Trigonal CeGa3B3 from first principles

This crystal was modelled from GdGa3B3 (R3m; itself made from LaB6 by substitution) by replacing Gd by Ce.

Structure relaxed by PBEsol in the program VASP. Relaxed separately: the machine-learned potential MACE-MPA-0.

Computing times, on virtual CPUs of a shared server
Method | k-points | One run
PBEsol (VASP) | 7×7×7 | 1.8 min on 6 CPUs
r2SCAN (VASP) | 7×7×7 | 9.2 min on 6 CPUs
MACE-MPA-0 | n/a | under 1 s on 1 CPU
One run is the wall time to compute the 7-atom cell from scratch, at fixed geometry with those k-points, plus any analysis of its bands, orbitals and charges, which differs between methods.

A machine-learned potential finds that this structure, once disturbed, distorts and gains at least 64 meV per atom. The density of states is a broadened average over interpolated bands, and can be 20% or more from the value at the Fermi level itself. PBEsol: Without U the 4f levels lie too near the Fermi level. The spins were started parallel, and another order may lie lower.

The crystal is trigonal (R3m). Its primitive cell in JSON:
{"lattice_angstrom": [[3.7171, 2.1461, 2.4724], [-3.7171, 2.1461, 2.4724], [0.0, -4.2921, 2.4724]], "species": ["B", "B", "B", "Ga", "Ga", "Ga", "Ce"], "fractional": [[0.5483, 0.7769, 0.5483], [0.5483, 0.5483, 0.7769], [0.7769, 0.5483, 0.5483], [0.4978, 0.1573, 0.4978], [0.4978, 0.4978, 0.1573], [0.1573, 0.4978, 0.4978], [0.9737, 0.9737, 0.9737]]}

Formation energy (eV/atom): PBEsol gives 0.170, MACE-MPA-0 gives 0.144
Spin moment per atom (μB): PBEsol gives 0.16
Volume per atom (Å³): PBEsol gives 16.91, MACE-MPA-0 gives 17.38
Density of states at E_F (states/eV per atom): PBEsol gives 1.11

It has no band gap in PBEsol, and the states at the Fermi level are mainly Ce f. r2SCAN in the program VASP disagrees on the density of states at E_F, giving 0.71 states/eV per atom. Local-orbital PW91 in the program PySCF has no result, as it failed a test of convergence.

At 0 K, MACE-MPA-0 finds it unstable, with imaginary vibration at the zone centre (down to 44i cm⁻¹). In PBEsol it is unstable against its elements.